Relaxed structures: Ni6AuAg3In2

One point defect at a time was put into Ni6AuAg3In2: Ni vacancy (next to 2 Ag, 1 Au, 3 In and 4 Ni); In vacancy (13-fold site); Au-on-In antisite (13-fold site). The perfect cell has 36 atoms. Its lattice was held, and the atoms relaxed.

A neutral Ni vacancy (next to 2 Ag, 1 Au, 3 In and 4 Ni) in Ni6AuAg3In2 (P3m1), 36-atom cell, relaxed in r2SCAN:
35
Lattice="7.4027 4.274 0 0 -8.5479 0 0 0 -8.9602" pbc="T T T"
In 0.064 -5.798 -8.368
In 2.414 -1.319 -8.368
In 4.94 2.852 -8.15
Ag 2.469 -4.285 -6.68
Ag 4.946 -2.851 -6.682
Ag 0.004 -2.839 -6.682
Ag 0.018 0.01 -6.713
Ag 4.926 0.007 -6.68
Ag 2.455 1.417 -6.712
Ag 0.002 -5.701 -5.385
Ag 2.467 -1.422 -5.385
Ag 4.934 2.849 -5.216
Ni 2.445 -5.71 -4.406
Ni 1.237 -3.565 -4.421
Ni 3.692 -3.547 -4.415
Ni 6.186 -3.544 -4.413
Ni 0.024 -1.418 -4.413
Ni 4.934 -1.42 -4.421
Ni 1.231 0.711 -4.403
Ni 3.68 0.698 -4.406
Ni 6.177 0.696 -4.415
Au 2.475 -4.291 -2.238
In 0.012 -2.861 -2.234
In 4.932 -2.833 -2.234
Au 4.924 0.015 -2.238
In 2.416 1.395 -2.183
Au 7.386 4.264 -2.212
Ni 2.513 -5.692 -0.044
Ni 1.243 -3.558 -0.026
Ni 6.156 -3.598 -0.048
Ni 3.692 -3.54 -0.028
Ni 4.943 -1.419 -0.026
Ni 3.73 0.748 -0.044
Ni 6.183 0.693 -0.028
Ni 7.364 2.856 -0.048

A neutral Ni vacancy (next to 2 Ag, 1 Au, 3 In and 4 Ni) in Ni6AuAg3In2 (P3m1), 36-atom cell, relaxed in PBEsol:
35
Lattice="7.3552 4.2465 0 0 -8.493 0 0 0 -8.9079" pbc="T T T"
In 0.069 -5.762 -8.265
In 2.399 -1.306 -8.265
In 4.913 2.837 -8.065
Ag 0.017 0.01 -6.68
Ag 2.44 1.409 -6.677
Ag 2.455 -4.258 -6.646
Ag 0.006 -2.823 -6.65
Ag 4.914 -2.83 -6.65
Ag 4.896 0.008 -6.646
Ag 0.001 -5.663 -5.356
Ag 2.451 -1.414 -5.356
Ag 4.899 2.829 -5.193
Ni 2.428 -5.673 -4.387
Ni 1.23 -3.543 -4.403
Ni 3.667 -3.526 -4.398
Ni 6.144 -3.524 -4.4
Ni 0.02 -1.411 -4.4
Ni 4.901 -1.41 -4.403
Ni 1.22 0.704 -4.39
Ni 3.656 0.693 -4.387
Ni 6.135 0.692 -4.398
Au 2.46 -4.267 -2.225
In 0.013 -2.845 -2.224
In 4.898 -2.812 -2.224
Au 4.89 0.017 -2.225
In 2.389 1.379 -2.169
Au 7.331 4.233 -2.207
Ni 2.499 -5.656 -0.043
Ni 6.122 -3.572 -0.05
Ni 1.238 -3.534 -0.025
Ni 3.67 -3.515 -0.027
Ni 4.914 -1.407 -0.025
Ni 3.707 0.746 -0.043
Ni 6.146 0.69 -0.027
Ni 7.323 2.842 -0.05

A neutral In vacancy (13-fold site) in Ni6AuAg3In2 (P3m1), 36-atom cell, relaxed in r2SCAN:
{"group": "P31m", "cell": {"a": 8.548, "c": 8.96}, "sites": [["Ag", "1a", 0, 0, 0.6224], ["Ag", "2b", "1/3", "2/3", 0.5922], ["Ag", "3c", 0, 0.3325, 0.7468], ["Ag", "3c", 0, 0.6676, 0.747], ["Au", "3c", 0, 0.3319, 0.248], ["In", "2b", "1/3", "2/3", 0.9269], ["In", "3c", 0, 0.668, 0.2479], ["Ni", "3c", 0, 0.4995, 0.0028], ["Ni", "3c", 0, 0.5, 0.4913], ["Ni", "6d", 0.1635, 0.3271, 0.0013], ["Ni", "6d", 0.1646, 0.3296, 0.4939]]}

A neutral In vacancy (13-fold site) in Ni6AuAg3In2 (P3m1), 36-atom cell, relaxed in PBEsol:
{"group": "P31m", "cell": {"a": 8.493, "c": 8.908}, "sites": [["Ag", "1a", 0, 0, 0.6257], ["Ag", "2b", "1/3", "2/3", 0.5923], ["Ag", "3c", 0, 0.3326, 0.7472], ["Ag", "3c", 0, 0.6672, 0.7473], ["Au", "3c", 0, 0.3318, 0.2481], ["In", "2b", "1/3", "2/3", 0.9203], ["In", "3c", 0, 0.6677, 0.2482], ["Ni", "3c", 0, 0.4994, 0.0029], ["Ni", "3c", 0, 0.4997, 0.4922], ["Ni", "6d", 0.1632, 0.3267, 0.0009], ["Ni", "6d", 0.1644, 0.3292, 0.4949]]}

A neutral Au-on-In antisite (13-fold site) in Ni6AuAg3In2 (P3m1), 36-atom cell, relaxed in r2SCAN:
{"group": "P31m", "cell": {"a": 8.548, "c": 8.96}, "sites": [["Ag", "1a", 0, 0, 0.5981], ["Ag", "2b", "1/3", "2/3", 0.5966], ["Ag", "3c", 0, 0.3323, 0.7458], ["Ag", "3c", 0, 0.6667, 0.746], ["Au", "1a", 0, 0, 0.9192], ["Au", "3c", 0, 0.3324, 0.2494], ["In", "2b", "1/3", "2/3", 0.9299], ["In", "3c", 0, 0.6665, 0.2485], ["Ni", "3c", 0, 0.4994, 0.0047], ["Ni", "3c", 0, 0.4997, 0.4929], ["Ni", "6d", 0.165, 0.3303, 0.0023], ["Ni", "6d", 0.1665, 0.8332, 0.4924]]}

A neutral Au-on-In antisite (13-fold site) in Ni6AuAg3In2 (P3m1), 36-atom cell, relaxed in PBEsol:
{"group": "P31m", "cell": {"a": 8.493, "c": 8.908}, "sites": [["Ag", "1a", 0, 0, 0.5982], ["Ag", "2b", "1/3", "2/3", 0.5966], ["Ag", "3c", 0, 0.3321, 0.7466], ["Ag", "3c", 0, 0.6668, 0.7467], ["Au", "1a", 0, 0, 0.9151], ["Au", "3c", 0, 0.3325, 0.2496], ["In", "2b", "1/3", "2/3", 0.9225], ["In", "3c", 0, 0.6663, 0.2491], ["Ni", "3c", 0, 0.4993, 0.0047], ["Ni", "3c", 0, 0.4995, 0.4941], ["Ni", "6d", 0.1649, 0.3303, 0.0024], ["Ni", "6d", 0.1666, 0.3333, 0.4936]]}
